Relaxed structures: MgZn2O3

In MgZn2O3, one Zn atom in 12 (site 3 of 4) was replaced by Al or Ga. All runs used one cell of 36 atoms, in which the atoms and the lattice relaxed.

MgZn2O3 (P3m1), relaxed in PBE (VASP):
{"group": "P3m1", "cell": {"a": 3.294, "c": 15.745}, "sites": [["Mg", "1b", "1/3", "2/3", 0.8324], ["Mg", "1c", "2/3", "1/3", 0.9972], ["O", "1b", "1/3", "2/3", 0.2932], ["O", "1b", "1/3", "2/3", 0.6291], ["O", "1b", "1/3", "2/3", 0.959], ["O", "1c", "2/3", "1/3", 0.1242], ["O", "1c", "2/3", "1/3", 0.4611], ["O", "1c", "2/3", "1/3", 0.7967], ["Zn", "1b", "1/3", "2/3", 0.1651], ["Zn", "1b", "1/3", "2/3", 0.5008], ["Zn", "1c", "2/3", "1/3", 0.3329], ["Zn", "1c", "2/3", "1/3", 0.669]]}

Al substituting for Zn (site 3 of 4) in MgZn2O3 (P3m1), 1 in 12, relaxed in PBE (VASP):
{"group": "P31m", "cell": {"a": 5.699, "c": 15.75}, "sites": [["Al", "1a", 0, 0, 0.3338], ["Mg", "1a", 0, 0, 0.9955], ["Mg", "2b", "1/3", "2/3", 0.9981], ["Mg", "3c", 0, 0.3346, 0.8329], ["O", "1a", 0, 0, 0.1229], ["O", "1a", 0, 0, 0.4485], ["O", "1a", 0, 0, 0.7986], ["O", "2b", "1/3", "2/3", 0.1271], ["O", "2b", "1/3", "2/3", 0.4589], ["O", "2b", "1/3", "2/3", 0.7968], ["O", "3c", 0, 0.3023, 0.2964], ["O", "3c", 0, 0.3312, 0.6276], ["O", "3c", 0, 0.3348, 0.9601], ["Zn", "1a", 0, 0, 0.6708], ["Zn", "2b", "1/3", "2/3", 0.3329], ["Zn", "2b", "1/3", "2/3", 0.6689], ["Zn", "3c", 0, 0.3302, 0.1637], ["Zn", "3c", 0, 0.3342, 0.5014]]}

Ga substituting for Zn (site 3 of 4) in MgZn2O3 (P3m1), 1 in 12, relaxed in PBE (VASP):
{"group": "P31m", "cell": {"a": 5.713, "c": 15.795}, "sites": [["Ga", "1a", 0, 0, 0.3338], ["Mg", "1a", 0, 0, 0.9955], ["Mg", "2b", "1/3", "2/3", 0.9967], ["Mg", "3c", 0, 0.3339, 0.8326], ["O", "1a", 0, 0, 0.1228], ["O", "1a", 0, 0, 0.4547], ["O", "1a", 0, 0, 0.7982], ["O", "2b", "1/3", "2/3", 0.1246], ["O", "2b", "1/3", "2/3", 0.4604], ["O", "2b", "1/3", "2/3", 0.7973], ["O", "3c", 0, 0.3171, 0.294], ["O", "3c", 0, 0.3322, 0.6292], ["O", "3c", 0, 0.334, 0.9593], ["Zn", "1a", 0, 0, 0.6706], ["Zn", "2b", "1/3", "2/3", 0.3342], ["Zn", "2b", "1/3", "2/3", 0.6697], ["Zn", "3c", 0, 0.332, 0.1624], ["Zn", "3c", 0, 0.3364, 0.5028]]}
